Relaxed structures: CuInSe2

The Cu and In atoms of CuInSe2 were arranged in different patterns on the sites that they share. All patterns used one cell of 16 atoms with 8 of these sites, and the atoms and the lattice relaxed.

CuInSe2 (Ima2), Ima2 order, relaxed in PBEsol:
{"group": "Ima2", "cell": {"a": 8.15, "b": 8.158, "c": 11.563}, "sites": [["Cu", "4a", 0, 0, 0.9918], ["Cu", "4b", 0.25, 0.231, 0.7456], ["In", "4a", 0, 0, 0.5086], ["In", "4b", 0.25, 0.7254, 0.2532], ["Se", "4b", 0.25, 0.0167, 0.3628], ["Se", "4b", 0.25, 0.0223, 0.8878], ["Se", "8c", 0.0138, 0.2288, 0.1251]]}

CuInSe2 (R3m), relaxed in r2SCAN:
{"group": "R3m", "cell": {"a": 4.109, "c": 20.157}, "sites": [["Cu", "3a", 0, 0, 0.9893], ["In", "3a", 0, 0, 0.5098], ["Se", "3a", 0, 0, 0.1155], ["Se", "3a", 0, 0, 0.6353]]}
